CuMg5 (P4/mmm)

CuMg5 was built from CuIn5 (P4/mmm) by replacing In by Mg.

Method
The geometry is from r2SCAN (our DFT code, 500 eV cutoff) under symmetry constraints. Values from PBEsol (our DFT code), the machine-learned potential SevenNet-0 and BEEF-vdW (VASP) follow a separate relaxation.

Computing times, on virtual CPUs of a shared AMD EPYC server
Method | k-points | One run
r2SCAN (our DFT code) | 11×11×3 | 30 s on 1 CPU
r2SCAN (GPAW) | 11×11×3 | not given
PBEsol (our DFT code) | 11×11×3 | 16 s on 1 CPU
BEEF-vdW (VASP) | 11×11×3 | not given
r2SCAN+SOC (our DFT code) | 11×11×3 | 40 s on 1 CPU
HSE06 (our DFT code) | 9×9×3 | 20 s on 4 CPUs
SevenNet-0 | n/a | under 1 s on 1 CPU
One run is the wall time to compute the 6-atom cell from scratch, at fixed geometry with those k-points, plus any analysis of its bands, orbitals and charges, which differs between methods.

BEEF-vdW is a GGA with nonlocal correlation for dispersion forces, fitted with surface chemistry in mind. The density of states is a broadened average over interpolated bands, and can be 20% or more from the value at the Fermi level itself.

Structure
data_CuMg5
_symmetry_space_group_name_H-M 'P4/mmm'
_symmetry_Int_Tables_number 123
_cell_length_a 3.197
_cell_length_b 3.197
_cell_length_c 11.778
_cell_angle_alpha 90
_cell_angle_beta 90
_cell_angle_gamma 90
loop_
_atom_site_label
_atom_site_fract_x
_atom_site_fract_y
_atom_site_fract_z
Cu1 0 0 0
Mg1 0.5 0.5 0.5
Mg2 0 0 0.3141
Mg3 0.5 0.5 0.127

Properties
Property | Method and value
Formation energy (eV/atom) | r2SCAN gives −0.011, PBEsol gives −0.010, SevenNet-0 gives −0.022, BEEF-vdW gives −0.029
Volume per atom (Å³) | r2SCAN gives 20.06, PBEsol gives 19.99, SevenNet-0 gives 20.39, BEEF-vdW gives 20.58
Bulk modulus (GPa) | PBEsol gives 44, SevenNet-0 gives 46
Density of states at E_F (states/eV per atom) | r2SCAN gives 0.33, PBEsol gives 0.38, BEEF-vdW gives 0.38
Highest phonon at Γ (cm⁻¹) | PBEsol gives 264, SevenNet-0 gives 222

It has no band gap in r2SCAN. It has none in HSE06 either.

Stability
At 0 K, PBEsol finds no imaginary vibration at the zone centre.